Relaxed structures: AlIn2Ga3As6

Films of AlIn2Ga3As6 with (10-10) faces were cut to different thicknesses. Each has the bulk's composition, and bare surfaces. Indices refer to the conventional cell of the ordered crystal (P31m). On the hexagonal axes of the simpler crystal in which Al and In aren't told apart, (10-10) is of the type {11-20}. The in-plane lattice was held at the bulk's, and all atoms relaxed.

The (10-10) surface of AlIn2Ga3As6 (P31m), 6.1 Å film, relaxed in PBEsol (GPAW):
12
Lattice="7.098 0 0 0 6.7602 0 0 0 17.0981" pbc="T T F"
As 2.216 2.656 6.314
As 4.981 5.804 6.314
In 2.697 0.153 6.828
Ga 4.389 3.542 6.969
As 5.928 2.36 8.549
Ga 1.247 3.23 8.549
As 1.056 5.748 8.549
Al 5.793 6.561 8.549
Ga 4.389 3.542 10.129
In 2.697 0.153 10.27
As 2.216 2.656 10.784
As 4.981 5.804 10.784

The (10-10) surface of AlIn2Ga3As6 (P31m), 12.3 Å film, relaxed in PBEsol (GPAW):
24
Lattice="7.098 0 0 0 6.7602 0 0 0 23.2453" pbc="T T F"
As 4.951 5.843 6.263
As 2.266 2.696 6.394
In 2.738 0.213 6.949
Ga 4.395 3.634 7.093
Al 5.861 6.67 8.395
Ga 1.185 3.31 8.528
As 1.045 5.794 8.528
As 5.937 2.416 8.579
As 4.776 5.794 10.425
As 2.361 2.58 10.6
Ga 4.746 3.319 10.592
In 2.328 6.701 10.642
As 5.91 2.58 12.645
In 5.877 6.701 12.604
Ga 1.197 3.319 12.653
As 1.227 5.794 12.821
As 2.388 2.416 14.667
Ga 4.734 3.31 14.718
As 4.594 5.794 14.718
Al 2.312 6.67 14.85
Ga 0.846 3.634 16.153
In 6.287 0.213 16.297
As 5.815 2.696 16.852
As 1.402 5.843 16.982

The (10-10) surface of AlIn2Ga3As6 (P31m), 18.4 Å film, relaxed in PBEsol (GPAW):
36
Lattice="7.098 0 0 0 6.7602 0 0 0 29.3926" pbc="T T F"
As 4.967 5.854 6.257
As 2.273 2.715 6.408
In 2.752 0.226 6.924
Ga 4.403 3.653 7.107
Al 5.865 6.686 8.394
Ga 1.191 3.323 8.546
As 1.049 5.807 8.489
As 5.939 2.433 8.603
As 4.791 5.816 10.428
As 2.358 2.599 10.627
Ga 4.741 3.342 10.612
In 2.342 6.722 10.587
In 5.888 6.731 12.611
As 5.91 2.601 12.671
Ga 1.191 3.344 12.686
As 1.222 5.812 12.747
As 2.355 2.448 14.696
Ga 4.678 3.353 14.696
As 4.611 5.821 14.696
Al 2.357 6.725 14.696
As 1.222 5.812 16.645
As 5.91 2.601 16.721
Ga 1.191 3.344 16.707
In 5.888 6.731 16.781
As 2.358 2.599 18.765
Ga 4.741 3.342 18.781
In 2.342 6.722 18.806
As 4.791 5.816 18.964
As 5.939 2.433 20.79
Ga 1.191 3.323 20.847
As 1.049 5.807 20.903
Al 5.865 6.686 20.999
Ga 4.403 3.653 22.286
In 2.752 0.226 22.468
As 2.273 2.715 22.984
As 4.967 5.854 23.135
